Relaxed structures: Ti2TaPd3Ge3

In Ti2TaPd3Ge3, a fraction x of the Ge atoms was replaced by Si. Every composition used one cell of 9 atoms with 3 of these sites, and the atoms and the lattice relaxed.

Ti2TaPd3SiGe2 (Pm), relaxed in PBEsol (VASP):
{"group": "Pm", "cell": {"a": 6.458, "b": 3.748, "c": 6.467, "beta": 119.67}, "sites": [["Ge", "1a", 0.0019, 0, 0.0017], ["Ge", "1b", 0.3331, 0.5, 0.6663], ["Pd", "1b", 0.2653, 0.5, 0.006], ["Pd", "1b", 0.7481, 0.5, 0.739], ["Pd", "1b", 0.9885, 0.5, 0.2567], ["Si", "1b", 0.6654, 0.5, 0.3333], ["Ta", "1a", 0.4179, 0, 0.4134], ["Ti", "1a", 0.5859, 0, 0.0025], ["Ti", "1a", 0.994, 0, 0.5811]]}

Ti2TaPd3Si2Ge (Pm), relaxed in PBEsol (VASP):
{"group": "Pm", "cell": {"a": 6.426, "b": 3.715, "c": 6.435, "beta": 119.7}, "sites": [["Ge", "1b", 0.333, 0.5, 0.6663], ["Pd", "1b", 0.2583, 0.5, 0.0047], ["Pd", "1b", 0.754, 0.5, 0.7457], ["Pd", "1b", 0.9888, 0.5, 0.2506], ["Si", "1a", 0.0031, 0, 0.0029], ["Si", "1b", 0.6654, 0.5, 0.333], ["Ta", "1a", 0.4164, 0, 0.4121], ["Ti", "1a", 0.5872, 0, 0.0018], ["Ti", "1a", 0.9938, 0, 0.583]]}

Ti2TaPd3Si3 (Amm2), relaxed in PBEsol (VASP):
{"group": "Amm2", "cell": {"a": 3.723, "b": 11.021, "c": 6.404}, "sites": [["Pd", "2b", 0.5, 0, 0.7481], ["Pd", "4e", 0.5, 0.1304, 0.1265], ["Si", "2a", 0, 0, 0.0028], ["Si", "4e", 0.5, 0.166, 0.4993], ["Ta", "2a", 0, 0, 0.4151], ["Ti", "4d", 0, 0.207, 0.7912]]}
